Relaxed structures: V2O2Se

In V2O2Se at 4.5 GPa, every V atom was replaced by Cr or Ni. Each began in the structure of V2O2Se, and the atoms and the lattice relaxed at 4.5 GPa within its symmetry.

V2O2Se (I41md), at 4.5 GPa, spin-polarized, relaxed in r2SCAN (VASP):
{"group": "I4_1md", "cell": {"a": 5.625, "c": 9.12}, "sites": [["O", "8b", 0, 0.2757, 0.8823], ["Se", "4a", 0, 0, 0.2178], ["V", "8b", 0, 0.2432, 0.6796]]}

Cr2O2Se (I41md), at 4.5 GPa, spin-polarized, relaxed in r2SCAN (VASP):
{"group": "I4_1md", "cell": {"a": 5.53, "c": 8.985}, "sites": [["Cr", "8b", 0, 0.2465, 0.6791], ["O", "8b", 0, 0.2733, 0.8877], ["Se", "4a", 0, 0, 0.208]]}

Cr2O2Se (I41md), at 4.5 GPa, spin-polarized, relaxed in PBEsol (VASP):
{"group": "I4_1md", "cell": {"a": 5.317, "c": 8.984}, "sites": [["Cr", "8b", 0, 0.245, 0.6811], ["O", "8b", 0, 0.2609, 0.8858], ["Se", "4a", 0, 0, 0.2078]]}

Ni2O2Se (I41md), at 4.5 GPa, spin-polarized, relaxed in r2SCAN (VASP):
{"group": "I4_1md", "cell": {"a": 5.297, "c": 8.51}, "sites": [["Ni", "8b", 0, 0.2582, 0.678], ["O", "8b", 0, 0.2588, 0.896], ["Se", "4a", 0, 0, 0.1934]]}

Ni2O2Se (I41md), at 4.5 GPa, spin-polarized, relaxed in PBEsol (VASP) (doubtful):
{"group": "I4_1md", "cell": {"a": 5.192, "c": 8.363}, "sites": [["Ni", "8b", 0, 0.264, 0.6789], ["O", "8b", 0, 0.2534, 0.8985], ["Se", "4a", 0, 0, 0.1868]]}
